Relaxed structures: CrPd3

Biaxial strain was applied to CrPd3 in the (001) plane. Positive strain is tensile. The atoms and the rest of the lattice relaxed, so that the only stress is the imposed one.

CrPd3 (Pm-3m), spin-polarized, relaxed in r2SCAN:
{"group": "Pm-3m", "cell": {"a": 3.894}, "sites": [["Cr", "1a", 0, 0, 0], ["Pd", "3c", 0, 0.5, 0.5]]}

CrPd3 (Pm-3m), spin-polarized, relaxed in r2SCAN+rVV10:
{"group": "Pm-3m", "cell": {"a": 3.876}, "sites": [["Cr", "1a", 0, 0, 0], ["Pd", "3c", 0, 0.5, 0.5]]}

CrPd3 (Pm-3m), -0.8% biaxial strain in the (001) plane, spin-polarized, relaxed in r2SCAN:
{"group": "P4/mmm", "cell": {"a": 3.863, "c": 3.938}, "sites": [["Cr", "1a", 0, 0, 0], ["Pd", "1c", 0.5, 0.5, 0], ["Pd", "2e", 0, 0.5, 0.5]]}

CrPd3 (Pm-3m), -0.8% biaxial strain in the (001) plane, spin-polarized, relaxed in PBEsol:
{"group": "P4/mmm", "cell": {"a": 3.814, "c": 3.884}, "sites": [["Cr", "1a", 0, 0, 0], ["Pd", "1c", 0.5, 0.5, 0], ["Pd", "2e", 0, 0.5, 0.5]]}

CrPd3 (Pm-3m), -0.8% biaxial strain in the (001) plane, spin-polarized, relaxed in r2SCAN+rVV10:
{"group": "P4/mmm", "cell": {"a": 3.845, "c": 3.919}, "sites": [["Cr", "1a", 0, 0, 0], ["Pd", "1c", 0.5, 0.5, 0], ["Pd", "2e", 0, 0.5, 0.5]]}

CrPd3 (Pm-3m), +0.8% biaxial strain in the (001) plane, spin-polarized, relaxed in r2SCAN:
{"group": "P4/mmm", "cell": {"a": 3.926, "c": 3.851}, "sites": [["Cr", "1a", 0, 0, 0], ["Pd", "1c", 0.5, 0.5, 0], ["Pd", "2e", 0, 0.5, 0.5]]}

CrPd3 (Pm-3m), +0.8% biaxial strain in the (001) plane, spin-polarized, relaxed in PBEsol:
{"group": "P4/mmm", "cell": {"a": 3.875, "c": 3.806}, "sites": [["Cr", "1a", 0, 0, 0], ["Pd", "1c", 0.5, 0.5, 0], ["Pd", "2e", 0, 0.5, 0.5]]}

CrPd3 (Pm-3m), +0.8% biaxial strain in the (001) plane, spin-polarized, relaxed in r2SCAN+rVV10:
{"group": "P4/mmm", "cell": {"a": 3.907, "c": 3.834}, "sites": [["Cr", "1a", 0, 0, 0], ["Pd", "1c", 0.5, 0.5, 0], ["Pd", "2e", 0, 0.5, 0.5]]}

CrPd3 (Pm-3m), +0.8% biaxial strain in the (001) plane, spin-polarized, relaxed in HSE06 (doubtful):
{"group": "P4/mmm", "cell": {"a": 3.943, "c": 3.871}, "sites": [["Cr", "1a", 0, 0, 0], ["Pd", "1c", 0.5, 0.5, 0], ["Pd", "2e", 0, 0.5, 0.5]]}

CrPd3 (Pm-3m), +1.6% biaxial strain in the (001) plane, spin-polarized, relaxed in r2SCAN:
{"group": "P4/mmm", "cell": {"a": 3.957, "c": 3.808}, "sites": [["Cr", "1a", 0, 0, 0], ["Pd", "1c", 0.5, 0.5, 0], ["Pd", "2e", 0, 0.5, 0.5]]}

CrPd3 (Pm-3m), +1.6% biaxial strain in the (001) plane, spin-polarized, relaxed in PBEsol:
{"group": "P4/mmm", "cell": {"a": 3.906, "c": 3.767}, "sites": [["Cr", "1a", 0, 0, 0], ["Pd", "1c", 0.5, 0.5, 0], ["Pd", "2e", 0, 0.5, 0.5]]}

CrPd3 (Pm-3m), +1.6% biaxial strain in the (001) plane, spin-polarized, relaxed in r2SCAN+rVV10:
{"group": "P4/mmm", "cell": {"a": 3.938, "c": 3.791}, "sites": [["Cr", "1a", 0, 0, 0], ["Pd", "1c", 0.5, 0.5, 0], ["Pd", "2e", 0, 0.5, 0.5]]}

CrPd3 (Pm-3m), +1.6% biaxial strain in the (001) plane, spin-polarized, relaxed in HSE06 (doubtful):
{"group": "P4/mmm", "cell": {"a": 3.975, "c": 3.81}, "sites": [["Cr", "1a", 0, 0, 0], ["Pd", "1c", 0.5, 0.5, 0], ["Pd", "2e", 0, 0.5, 0.5]]}

CrPd3 (Pm-3m), +1.6% biaxial strain in the (001) plane, other dimensions held, spin-polarized, relaxed in r2SCAN:
{"group": "P4/mmm", "cell": {"a": 3.957, "c": 3.894}, "sites": [["Cr", "1a", 0, 0, 0], ["Pd", "1c", 0.5, 0.5, 0], ["Pd", "2e", 0, 0.5, 0.5]]}

CrPd3 (Pm-3m), +1.6% biaxial strain in the (001) plane, other dimensions held, spin-polarized, relaxed in PBEsol:
{"group": "P4/mmm", "cell": {"a": 3.906, "c": 3.845}, "sites": [["Cr", "1a", 0, 0, 0], ["Pd", "1c", 0.5, 0.5, 0], ["Pd", "2e", 0, 0.5, 0.5]]}

CrPd3 (Pm-3m), +1.6% biaxial strain in the (001) plane, other dimensions held, spin-polarized, relaxed in r2SCAN+rVV10:
{"group": "P4/mmm", "cell": {"a": 3.938, "c": 3.876}, "sites": [["Cr", "1a", 0, 0, 0], ["Pd", "1c", 0.5, 0.5, 0], ["Pd", "2e", 0, 0.5, 0.5]]}

CrPd3 (Pm-3m), +1.6% biaxial strain in the (001) plane, other dimensions held, spin-polarized, relaxed in HSE06 (doubtful):
{"group": "P4/mmm", "cell": {"a": 3.975, "c": 3.912}, "sites": [["Cr", "1a", 0, 0, 0], ["Pd", "1c", 0.5, 0.5, 0], ["Pd", "2e", 0, 0.5, 0.5]]}
